Relaxed structures: InAl4N5

One point defect at a time was put into InAl4N5: N vacancy (next to 2 Al and 2 In); Al vacancy (site 1 of 2); Al interstitial. The perfect cell has 50 atoms. Its lattice was held, and the atoms relaxed.

A neutral N vacancy (next to 2 Al and 2 In) in InAl4N5 (Imm2), 50-atom cell, spin-polarized, relaxed in r2SCAN:
49
Lattice="6.3254 0 -4.4814 3.1627 0 8.9627 -4.744 -7.9765 -2.2407" pbc="T T T"
Al 3.17 -4.704 -4.484
N 1.581 -4.777 -3.404
N 4.719 -1.812 -3.426
Al -1.586 -6.293 -2.252
Al 1.589 -3.234 -2.263
In 4.707 0 -2.273
Al 1.584 -6.3 -2.242
Al 4.739 -3.271 -2.239
N -3.141 -6.162 -1.189
N -0.005 -6.192 -1.212
N 3.158 -6.189 -1.211
N -0.001 -3.171 -1.156
N 3.162 -3.199 -1.16
N 3.069 0 -0.876
N 6.295 0 -0.853
Al -0.002 -4.739 -0.019
Al 3.155 -4.743 -0.022
Al 3.158 -1.683 -0.011
Al 6.328 -1.677 -0.001
Al -0.002 -1.742 0.102
N 4.739 -1.785 1.029
N -1.576 -4.786 1.076
N 1.578 -4.792 1.069
N 4.743 -4.805 1.085
N 1.603 -1.814 1.052
Al -1.578 -6.308 2.235
Al 1.583 -6.301 2.233
Al 1.589 -3.273 2.238
Al 4.742 -3.237 2.222
In 1.553 0 2.204
In 4.8 0 2.217
Al 4.742 -6.235 2.343
In 8.106 0 2.262
N 0.014 -6.195 3.27
N 3.137 -6.165 3.296
N 0 -3.199 3.318
N 3.168 -3.191 3.317
N 6.322 -3.184 3.309
N 3.177 0 3.594
N 6.433 0 3.604
Al 0.008 -4.742 4.459
Al 3.158 -4.706 4.483
Al 3.166 -1.668 4.476
Al 6.327 -1.676 4.474
N 1.577 -1.788 5.511
N 4.758 -1.782 5.51
N 1.581 -4.777 5.562
Al 1.574 -3.234 6.7
In 4.55 0 6.753

A neutral N vacancy (next to 2 Al and 2 In) in InAl4N5 (Imm2), 50-atom cell, spin-polarized, relaxed in PBEsol:
49
Lattice="6.3341 0 -4.4834 3.1671 0 8.9667 -4.7506 -7.9805 -2.2417" pbc="T T T"
Al 3.174 -4.708 -4.485
N 1.584 -4.782 -3.405
N 4.727 -1.806 -3.429
Al -1.589 -6.299 -2.254
Al 1.592 -3.238 -2.261
In 4.713 0 -2.273
Al 1.586 -6.305 -2.242
Al 4.747 -3.272 -2.24
N -3.146 -6.173 -1.19
N -0.006 -6.199 -1.211
N 3.163 -6.195 -1.207
N -0.001 -3.178 -1.158
N 3.167 -3.2 -1.161
N 3.071 0 -0.885
N 6.303 0 -0.859
Al -0.003 -4.743 -0.016
Al 3.16 -4.743 -0.019
Al 3.162 -1.682 -0.012
Al 6.337 -1.675 0
Al -0.001 -1.741 0.092
N 4.745 -1.781 1.031
N -1.579 -4.79 1.078
N 1.579 -4.794 1.07
N 4.75 -4.803 1.083
N 1.604 -1.808 1.051
Al -1.58 -6.314 2.239
Al 1.585 -6.306 2.234
Al 1.59 -3.273 2.24
Al 4.747 -3.238 2.225
In 1.558 0 2.208
In 4.806 0 2.218
Al 4.749 -6.239 2.334
In 8.115 0 2.264
N 0.014 -6.201 3.275
N 3.143 -6.174 3.296
N 0 -3.199 3.32
N 3.171 -3.191 3.319
N 6.329 -3.187 3.311
N 3.183 0 3.592
N 6.442 0 3.599
Al 0.008 -4.743 4.464
Al 3.163 -4.709 4.485
Al 3.171 -1.667 4.481
Al 6.336 -1.675 4.475
N 1.579 -1.785 5.518
N 4.765 -1.779 5.517
N 1.584 -4.781 5.564
Al 1.577 -3.238 6.706
In 4.557 0 6.756

A neutral Al vacancy (site 1 of 2) in InAl4N5 (Imm2), 50-atom cell, spin-polarized, relaxed in r2SCAN:
49
Lattice="6.3254 0 -4.4814 3.1627 0 8.9627 -4.744 -7.9765 -2.2407" pbc="T T T"
In -0.017 -7.976 -4.5
Al 3.152 -4.734 -4.488
N 1.579 -4.796 -3.391
N 4.772 -1.776 -3.445
Al 4.735 -3.223 -2.257
Al -1.588 -6.312 -2.224
Al 1.578 -6.304 -2.231
Al 1.577 -3.283 -2.236
N -3.171 -6.196 -1.188
N -0.002 -6.202 -1.191
N 3.157 -6.167 -1.187
N 0.005 -3.203 -1.161
N 3.167 -3.195 -1.15
N 3.149 0 -0.847
N 6.307 0 -0.845
In 3.194 -7.965 -0.048
Al -0.007 -4.739 -0.013
Al 3.161 -4.721 0.005
Al 0.011 -1.678 -0.014
Al 3.145 -1.678 -0.002
Al 6.285 -1.678 -0.026
N 1.573 -1.791 1.042
N 4.718 -1.793 1.04
N 1.568 -4.789 1.069
N 4.758 -4.793 1.069
N -1.589 -4.743 1.074
N -1.58 -7.749 1.286
N 1.607 -7.969 1.387
Al 1.585 -6.292 2.235
Al 4.746 -6.297 2.243
Al 1.549 -3.251 2.213
Al 4.771 -3.253 2.213
In 1.56 -0.028 2.234
In 4.767 -0.034 2.233
Al -1.581 -6.203 2.28
N 3.159 -3.405 3.192
N 0.012 -6.164 3.288
N 3.163 -6.196 3.284
N -0.012 -3.189 3.312
N 6.329 -3.206 3.319
In -0.016 -7.958 4.439
Al 6.377 -1.676 4.442
Al 0.016 -4.716 4.476
Al 3.163 -4.745 4.502
N 1.586 -4.799 5.574
N 1.377 -1.796 5.647
N 4.97 -1.792 5.653
N -1.575 -7.974 5.868
Al 1.599 -3.283 6.721

A neutral Al vacancy (site 1 of 2) in InAl4N5 (Imm2), 50-atom cell, spin-polarized, relaxed in PBEsol:
49
Lattice="6.3341 0 -4.4834 3.1671 0 8.9667 -4.7506 -7.9805 -2.2417" pbc="T T T"
In -0.015 -7.98 -4.504
Al 3.156 -4.737 -4.487
N 1.582 -4.799 -3.391
N 4.78 -1.772 -3.446
N -1.597 -7.979 -3.097
N 1.564 -7.979 -3.095
Al 4.742 -3.224 -2.253
Al -1.591 -6.314 -2.227
Al 1.582 -6.309 -2.232
Al 1.58 -3.279 -2.238
N -3.176 -6.202 -1.188
N -0.002 -6.208 -1.192
N 3.161 -6.176 -1.185
N 0.005 -3.204 -1.161
N 3.173 -3.197 -1.148
In 3.196 -7.976 -0.052
Al -0.008 -4.74 -0.012
Al 3.166 -4.725 0.008
Al 0.012 -1.676 -0.016
Al 3.149 -1.677 -0.002
Al 6.294 -1.678 -0.024
N 1.575 -1.784 1.045
N 4.723 -1.787 1.045
N 1.57 -4.791 1.068
N 4.766 -4.794 1.068
N -1.591 -4.745 1.075
N -1.582 -7.767 1.292
N 1.609 -7.972 1.38
Al 1.588 -6.294 2.236
Al 4.753 -6.301 2.24
Al 1.556 -3.251 2.22
Al 4.772 -3.254 2.219
In 1.569 -0.026 2.24
In 4.767 -0.031 2.238
Al -1.582 -6.213 2.281
N 3.163 -3.408 3.194
N 0.015 -6.172 3.292
N 3.169 -6.202 3.285
N -0.012 -3.191 3.314
N 6.337 -3.209 3.321
In -0.014 -7.971 4.433
Al 6.381 -1.677 4.446
Al 0.018 -4.717 4.479
Al 3.169 -4.742 4.504
N 1.59 -4.801 5.577
N 1.377 -1.795 5.651
N 4.971 -1.791 5.651
N -1.577 -7.976 5.86
Al 1.6 -3.282 6.726

A neutral Al interstitial in InAl4N5 (Imm2), 50-atom cell, relaxed in r2SCAN (doubtful: the result may have an error that comes from the set-up or the analysis):
51
Lattice="6.3254 0 -4.4814 3.1627 0 8.9627 -4.744 -7.9765 -2.2407" pbc="T T T"
In -0.041 -7.944 -4.71
Al 3.138 -4.68 -4.55
N 1.59 -4.696 -3.483
N 4.768 -1.845 -3.432
N 1.473 -7.944 -3.067
N -1.521 -7.944 -3.02
Al -1.696 -6.137 -2.309
Al 1.649 -6.141 -2.322
Al 4.736 -3.278 -2.274
Al 1.527 -3.241 -2.274
Al -0.019 -7.944 -1.827
N -0.022 -6.036 -1.46
N -3.222 -6.135 -1.236
N 3.104 -6.11 -1.175
N -0.039 -3.168 -1.185
N 3.104 -3.219 -1.232
In -3 -7.944 -0.067
Al -0.028 -4.733 -0.087
Al 3.048 -1.773 -0.068
Al 6.393 -1.769 -0.082
In 2.956 -7.944 -0.034
Al 3.121 -4.696 -0.01
Al -0.039 -1.655 -0.045
In -0.014 -7.944 0.547
N 4.722 -1.874 0.781
N -1.607 -4.807 1.031
N 1.522 -1.776 1.004
N 1.539 -4.781 1.053
N 4.705 -4.743 1.055
N -1.761 -7.944 1.71
N 1.688 -7.944 1.78
Al 4.705 -6.256 2.196
Al 1.557 -3.231 2.173
Al 4.716 -3.178 2.154
Al -1.649 -6.218 2.328
Al 1.579 -6.191 2.335
N 0.009 -3.214 3.239
N -0.041 -6.123 3.306
N 3.187 -6.066 3.29
N 3.137 -3.104 3.272
N 6.283 -3.129 3.294
In -0.03 -7.944 4.424
Al -0.054 -4.669 4.448
Al 3.154 -4.633 4.449
Al 3.095 -1.693 4.568
Al 6.323 -1.72 4.576
N 1.522 -4.691 5.49
N 1.522 -1.8 5.547
N 4.703 -1.788 5.547
N -1.64 -7.944 5.817
Al 1.54 -3.215 6.712

A neutral Al interstitial in InAl4N5 (Imm2), 50-atom cell, relaxed in PBEsol (doubtful: the result may have an error that comes from the set-up or the analysis):
51
Lattice="6.3341 0 -4.4834 3.1671 0 8.9667 -4.7506 -7.9805 -2.2417" pbc="T T T"
In 0.011 -7.948 -4.708
Al 3.153 -4.679 -4.55
N 1.594 -4.697 -3.489
N 4.764 -1.841 -3.433
N -1.512 -7.948 -3.045
N 1.483 -7.948 -3.031
Al -1.698 -6.134 -2.324
Al 1.656 -6.137 -2.315
Al 4.739 -3.282 -2.273
Al 1.527 -3.238 -2.278
Al -0.017 -7.948 -1.83
N -0.026 -6.043 -1.464
N -3.211 -6.146 -1.232
N 3.11 -6.121 -1.162
N -0.035 -3.168 -1.178
N 3.108 -3.23 -1.241
In -3.087 -7.948 -0.059
Al -0.031 -4.742 -0.083
Al 3.053 -1.781 -0.082
Al 6.406 -1.777 -0.073
In 2.988 -7.948 -0.031
Al 3.128 -4.693 -0.001
Al -0.036 -1.651 -0.035
In -0.035 -7.947 0.555
N 4.725 -1.872 0.777
N -1.607 -4.81 1.036
N 1.538 -4.782 1.049
N 1.54 -1.769 1.01
N 4.715 -4.746 1.063
N -1.806 -7.947 1.674
N 1.7 -7.948 1.737
Al 4.715 -6.264 2.206
Al 1.569 -3.236 2.175
Al 4.72 -3.172 2.159
Al -1.655 -6.226 2.324
Al 1.579 -6.197 2.324
N 0.01 -3.217 3.236
N -0.039 -6.147 3.307
N 3.181 -6.073 3.292
N 3.144 -3.105 3.278
N 6.289 -3.133 3.291
In -0.029 -7.948 4.445
Al -0.056 -4.676 4.447
Al 3.155 -4.633 4.452
Al 3.096 -1.688 4.565
Al 6.329 -1.718 4.566
N 1.524 -4.685 5.484
N 4.712 -1.767 5.548
N 1.527 -1.794 5.563
N -1.638 -7.948 5.822
Al 1.544 -3.222 6.724
